Relaxed structures: ZnGeO3

In ZnGeO3, one Ge atom in 8 was replaced by Rh, Ta or Re. All runs used one cell of 40 atoms, in which the atoms and the lattice relaxed.

Rh substituting for Ge in ZnGeO3 (R3c), 1 in 8, spin-polarized, relaxed in r2SCAN:
{"group": "R3", "cell": {"a": 10.069, "c": 13.12}, "sites": [["Ge", "3a", 0, 0, 0.7228], ["Ge", "9b", 0.0007, 0.5008, 0.2236], ["Ge", "9b", 0.1666, 0.832, 0.0571], ["O", "9b", 0.0035, 0.6913, 0.4657], ["O", "9b", 0.0048, 0.8121, 0.963], ["O", "9b", 0.0072, 0.1939, 0.4627], ["O", "9b", 0.0074, 0.3131, 0.9606], ["O", "9b", 0.0176, 0.1648, 0.1257], ["O", "9b", 0.0222, 0.8614, 0.6299], ["O", "9b", 0.173, 0.0291, 0.7953], ["O", "9b", 0.1769, 0.1524, 0.3008], ["Rh", "3a", 0, 0, 0.2203], ["Zn", "3a", 0, 0, 0.4986], ["Zn", "3a", 0, 0, 0.9968], ["Zn", "9b", 0.0036, 0.5014, 0.5012], ["Zn", "9b", 0.1664, 0.3364, 0.3339]]}

Rh substituting for Ge in ZnGeO3 (R3c), 1 in 8, spin-polarized, relaxed in PBEsol:
{"group": "R3", "cell": {"a": 10.089, "c": 13.138}, "sites": [["Ge", "3a", 0, 0, 0.7232], ["Ge", "9b", 0.0007, 0.5008, 0.2239], ["Ge", "9b", 0.1667, 0.8321, 0.0575], ["O", "9b", 0.0043, 0.6906, 0.4651], ["O", "9b", 0.0057, 0.8136, 0.9627], ["O", "9b", 0.0079, 0.3144, 0.9605], ["O", "9b", 0.0079, 0.1933, 0.4624], ["O", "9b", 0.0162, 0.1634, 0.1258], ["O", "9b", 0.0204, 0.8604, 0.6295], ["O", "9b", 0.1737, 0.0283, 0.7951], ["O", "9b", 0.1765, 0.1525, 0.3], ["Rh", "3a", 0, 0, 0.2202], ["Zn", "3a", 0, 0, 0.4994], ["Zn", "3a", 0, 0, 0.9977], ["Zn", "9b", 0.0033, 0.5011, 0.5019], ["Zn", "9b", 0.1665, 0.3357, 0.3345]]}

Rh substituting for Ge in ZnGeO3 (R3c), 1 in 8, spin-polarized, relaxed in r2SCAN+D3(BJ)-ATM:
{"group": "R3", "cell": {"a": 10.053, "c": 13.087}, "sites": [["Ge", "3a", 0, 0, 0.7227], ["Ge", "9b", 0.0007, 0.5007, 0.2235], ["Ge", "9b", 0.1666, 0.832, 0.0571], ["O", "9b", 0.0034, 0.6914, 0.4658], ["O", "9b", 0.0047, 0.8121, 0.9631], ["O", "9b", 0.0071, 0.1939, 0.4628], ["O", "9b", 0.0074, 0.3131, 0.9607], ["O", "9b", 0.0175, 0.1648, 0.1257], ["O", "9b", 0.0222, 0.8614, 0.63], ["O", "9b", 0.173, 0.0291, 0.7955], ["O", "9b", 0.1769, 0.1524, 0.3008], ["Rh", "3a", 0, 0, 0.2203], ["Zn", "3a", 0, 0, 0.4984], ["Zn", "3a", 0, 0, 0.9965], ["Zn", "9b", 0.0036, 0.5014, 0.501], ["Zn", "9b", 0.1665, 0.3364, 0.3337]]}

Rh substituting for Ge in ZnGeO3 (R3c), 1 in 8, spin-polarized, relaxed in HSE06:
{"group": "R3", "cell": {"a": 10.055, "c": 13.114}, "sites": [["Ge", "3a", 0, 0, 0.7226], ["Ge", "9b", 0.0007, 0.5007, 0.2234], ["Ge", "9b", 0.1667, 0.8321, 0.0568], ["O", "9b", 0.0037, 0.6924, 0.4652], ["O", "9b", 0.0048, 0.8113, 0.9629], ["O", "9b", 0.0067, 0.1946, 0.4629], ["O", "9b", 0.007, 0.3121, 0.9611], ["O", "9b", 0.0187, 0.1644, 0.1263], ["O", "9b", 0.0228, 0.8619, 0.6299], ["O", "9b", 0.1727, 0.0295, 0.7955], ["O", "9b", 0.1757, 0.1505, 0.3004], ["Rh", "3a", 0, 0, 0.22], ["Zn", "3a", 0, 0, 0.4989], ["Zn", "3a", 0, 0, 0.9963], ["Zn", "9b", 0.0034, 0.5015, 0.501], ["Zn", "9b", 0.1665, 0.336, 0.3342]]}

Rh substituting for Ge in ZnGeO3 (R3c), 1 in 8, spin-polarized, relaxed in HISS:
{"group": "R3", "cell": {"a": 9.988, "c": 13.027}, "sites": [["Ge", "3a", 0, 0, 0.7224], ["Ge", "9b", 0.0008, 0.5008, 0.2233], ["Ge", "9b", 0.1665, 0.8321, 0.0567], ["O", "9b", 0.0033, 0.6925, 0.4658], ["O", "9b", 0.0044, 0.8108, 0.9635], ["O", "9b", 0.0062, 0.1946, 0.4635], ["O", "9b", 0.0065, 0.3115, 0.9617], ["O", "9b", 0.0194, 0.1649, 0.127], ["O", "9b", 0.0234, 0.862, 0.6305], ["O", "9b", 0.1722, 0.0297, 0.7961], ["O", "9b", 0.1755, 0.1502, 0.3009], ["Rh", "3a", 0, 0, 0.2201], ["Zn", "3a", 0, 0, 0.4972], ["Zn", "3a", 0, 0, 0.9941], ["Zn", "9b", 0.0036, 0.5015, 0.4995], ["Zn", "9b", 0.1664, 0.3361, 0.3327]]}

Ta substituting for Ge in ZnGeO3 (R3c), 1 in 8, relaxed in r2SCAN:
{"group": "R3", "cell": {"a": 10.125, "c": 13.316}, "sites": [["Ge", "3a", 0, 0, 0.7222], ["Ge", "9b", 0.0005, 0.5002, 0.7238], ["Ge", "9b", 0.0021, 0.5009, 0.2246], ["O", "9b", 0.0025, 0.6897, 0.4636], ["O", "9b", 0.0059, 0.1925, 0.4614], ["O", "9b", 0.0068, 0.8136, 0.9623], ["O", "9b", 0.0091, 0.3152, 0.9608], ["O", "9b", 0.0179, 0.1645, 0.1275], ["O", "9b", 0.021, 0.86, 0.6293], ["O", "9b", 0.1735, 0.0303, 0.7956], ["O", "9b", 0.1737, 0.1493, 0.2997], ["Ta", "3a", 0, 0, 0.2221], ["Zn", "3a", 0, 0, 0.5018], ["Zn", "3a", 0, 0, 0.9867], ["Zn", "9b", 0.0086, 0.504, 0.4996], ["Zn", "9b", 0.1674, 0.338, 0.3397]]}

Ta substituting for Ge in ZnGeO3 (R3c), 1 in 8, relaxed in PBEsol:
{"group": "R3", "cell": {"a": 10.144, "c": 13.342}, "sites": [["Ge", "3a", 0, 0, 0.7223], ["Ge", "9b", 0.0005, 0.5002, 0.724], ["Ge", "9b", 0.0021, 0.5009, 0.2248], ["O", "9b", 0.0032, 0.6889, 0.4632], ["O", "9b", 0.0064, 0.1918, 0.4611], ["O", "9b", 0.0077, 0.815, 0.9621], ["O", "9b", 0.0102, 0.3167, 0.9604], ["O", "9b", 0.0172, 0.1638, 0.1277], ["O", "9b", 0.0193, 0.8591, 0.6288], ["O", "9b", 0.173, 0.1496, 0.2996], ["O", "9b", 0.1742, 0.0296, 0.7952], ["Ta", "3a", 0, 0, 0.2222], ["Zn", "3a", 0, 0, 0.5021], ["Zn", "3a", 0, 0, 0.9878], ["Zn", "9b", 0.0083, 0.5036, 0.5002], ["Zn", "9b", 0.1671, 0.3377, 0.3402]]}

Ta substituting for Ge in ZnGeO3 (R3c), 1 in 8, relaxed in r2SCAN+D3(BJ)-ATM:
{"group": "R3", "cell": {"a": 10.108, "c": 13.28}, "sites": [["Ge", "3a", 0, 0, 0.7221], ["Ge", "9b", 0.0005, 0.5002, 0.7237], ["Ge", "9b", 0.0021, 0.501, 0.2245], ["O", "9b", 0.0025, 0.6897, 0.4638], ["O", "9b", 0.006, 0.1925, 0.4615], ["O", "9b", 0.0066, 0.8135, 0.9625], ["O", "9b", 0.0091, 0.3152, 0.9608], ["O", "9b", 0.0179, 0.1646, 0.1274], ["O", "9b", 0.021, 0.86, 0.6295], ["O", "9b", 0.1734, 0.0303, 0.7957], ["O", "9b", 0.1739, 0.1495, 0.2999], ["Ta", "3a", 0, 0, 0.222], ["Zn", "3a", 0, 0, 0.5016], ["Zn", "3a", 0, 0, 0.9865], ["Zn", "9b", 0.0086, 0.5039, 0.4995], ["Zn", "9b", 0.1673, 0.338, 0.3394]]}

Ta substituting for Ge in ZnGeO3 (R3c), 1 in 8, relaxed in HSE06:
{"group": "R3", "cell": {"a": 10.123, "c": 13.327}, "sites": [["Ge", "3a", 0, 0, 0.7222], ["Ge", "9b", 0.0008, 0.5, 0.7236], ["Ge", "9b", 0.0019, 0.5006, 0.2246], ["O", "9b", 0.0023, 0.6904, 0.4628], ["O", "9b", 0.0053, 0.1927, 0.4612], ["O", "9b", 0.0072, 0.8132, 0.9622], ["O", "9b", 0.0088, 0.3145, 0.9614], ["O", "9b", 0.0186, 0.1643, 0.1276], ["O", "9b", 0.0221, 0.8605, 0.6291], ["O", "9b", 0.1735, 0.1483, 0.2991], ["O", "9b", 0.1736, 0.0311, 0.7961], ["Ta", "3a", 0, 0, 0.2221], ["Zn", "3a", 0, 0, 0.5023], ["Zn", "3a", 0, 0, 0.9865], ["Zn", "9b", 0.0089, 0.5045, 0.4999], ["Zn", "9b", 0.1677, 0.3382, 0.3403]]}

Re substituting for Ge in ZnGeO3 (R3c), 1 in 8, spin-polarized, relaxed in r2SCAN:
{"group": "R3", "cell": {"a": 10.084, "c": 13.169}, "sites": [["Ge", "3a", 0, 0, 0.7223], ["Ge", "9b", 0.001, 0.501, 0.2238], ["Ge", "9b", 0.1662, 0.8318, 0.057], ["O", "9b", 0.0034, 0.6907, 0.4662], ["O", "9b", 0.0037, 0.8123, 0.9633], ["O", "9b", 0.0076, 0.3138, 0.9597], ["O", "9b", 0.008, 0.194, 0.4619], ["O", "9b", 0.019, 0.1668, 0.1258], ["O", "9b", 0.022, 0.8614, 0.6298], ["O", "9b", 0.1728, 0.0296, 0.795], ["O", "9b", 0.1796, 0.1534, 0.3011], ["Re", "3a", 0, 0, 0.221], ["Zn", "3a", 0, 0, 0.499], ["Zn", "3a", 0, 0, 0.9945], ["Zn", "9b", 0.0055, 0.5019, 0.5008], ["Zn", "9b", 0.1667, 0.337, 0.3356]]}

Re substituting for Ge in ZnGeO3 (R3c), 1 in 8, spin-polarized, relaxed in PBEsol:
{"group": "R3", "cell": {"a": 10.107, "c": 13.2}, "sites": [["Ge", "3a", 0, 0, 0.7226], ["Ge", "9b", 0.0011, 0.5011, 0.2242], ["Ge", "9b", 0.1664, 0.8321, 0.0573], ["O", "9b", 0.004, 0.6899, 0.4655], ["O", "9b", 0.005, 0.8137, 0.9629], ["O", "9b", 0.0083, 0.315, 0.9597], ["O", "9b", 0.0086, 0.1934, 0.4617], ["O", "9b", 0.0175, 0.1649, 0.1262], ["O", "9b", 0.0201, 0.8603, 0.6293], ["O", "9b", 0.1735, 0.0289, 0.7948], ["O", "9b", 0.1778, 0.1527, 0.3003], ["Re", "3a", 0, 0, 0.221], ["Zn", "3a", 0, 0, 0.4997], ["Zn", "3a", 0, 0, 0.9948], ["Zn", "9b", 0.0055, 0.5018, 0.5012], ["Zn", "9b", 0.1666, 0.3364, 0.3364]]}

Re substituting for Ge in ZnGeO3 (R3c), 1 in 8, spin-polarized, relaxed in r2SCAN+D3(BJ)-ATM:
{"group": "R3", "cell": {"a": 10.069, "c": 13.136}, "sites": [["Ge", "3a", 0, 0, 0.7223], ["Ge", "9b", 0.001, 0.501, 0.2238], ["Ge", "9b", 0.1662, 0.8318, 0.0569], ["O", "9b", 0.0033, 0.6907, 0.4663], ["O", "9b", 0.0037, 0.8122, 0.9635], ["O", "9b", 0.0076, 0.3138, 0.9598], ["O", "9b", 0.008, 0.194, 0.462], ["O", "9b", 0.0189, 0.1669, 0.1258], ["O", "9b", 0.0221, 0.8615, 0.6299], ["O", "9b", 0.1728, 0.0296, 0.7952], ["O", "9b", 0.1797, 0.1535, 0.301], ["Re", "3a", 0, 0, 0.2211], ["Zn", "3a", 0, 0, 0.4988], ["Zn", "3a", 0, 0, 0.9944], ["Zn", "9b", 0.0055, 0.502, 0.5005], ["Zn", "9b", 0.1668, 0.337, 0.3354]]}

Re substituting for Ge in ZnGeO3 (R3c), 1 in 8, spin-polarized, relaxed in HSE06:
{"group": "R3", "cell": {"a": 10.075, "c": 13.17}, "sites": [["Ge", "3a", 0, 0, 0.7221], ["Ge", "9b", 0.0011, 0.501, 0.2236], ["Ge", "9b", 0.1663, 0.8317, 0.0568], ["O", "9b", 0.0034, 0.6915, 0.466], ["O", "9b", 0.0036, 0.8115, 0.9632], ["O", "9b", 0.0072, 0.3129, 0.9599], ["O", "9b", 0.0078, 0.1946, 0.462], ["O", "9b", 0.02, 0.1669, 0.1258], ["O", "9b", 0.0227, 0.862, 0.6298], ["O", "9b", 0.1725, 0.0301, 0.7951], ["O", "9b", 0.1794, 0.1524, 0.3009], ["Re", "3a", 0, 0, 0.2206], ["Zn", "3a", 0, 0, 0.4994], ["Zn", "3a", 0, 0, 0.9943], ["Zn", "9b", 0.0056, 0.502, 0.5011], ["Zn", "9b", 0.1668, 0.3369, 0.3359]]}

Re substituting for Ge in ZnGeO3 (R3c), 1 in 8, spin-polarized, relaxed in HISS:
{"group": "R3", "cell": {"a": 10.01, "c": 13.086}, "sites": [["Ge", "3a", 0, 0, 0.7219], ["Ge", "9b", 0.0012, 0.5011, 0.2235], ["Ge", "9b", 0.1662, 0.8317, 0.0567], ["O", "9b", 0.0028, 0.6914, 0.4668], ["O", "9b", 0.003, 0.811, 0.9637], ["O", "9b", 0.0069, 0.3124, 0.9602], ["O", "9b", 0.0074, 0.1947, 0.4626], ["O", "9b", 0.0204, 0.1678, 0.1262], ["O", "9b", 0.0235, 0.8622, 0.6304], ["O", "9b", 0.1722, 0.0304, 0.7955], ["O", "9b", 0.1795, 0.1526, 0.3019], ["Re", "3a", 0, 0, 0.2207], ["Zn", "3a", 0, 0, 0.4978], ["Zn", "3a", 0, 0, 0.9919], ["Zn", "9b", 0.0058, 0.5021, 0.4996], ["Zn", "9b", 0.1668, 0.3372, 0.3345]]}
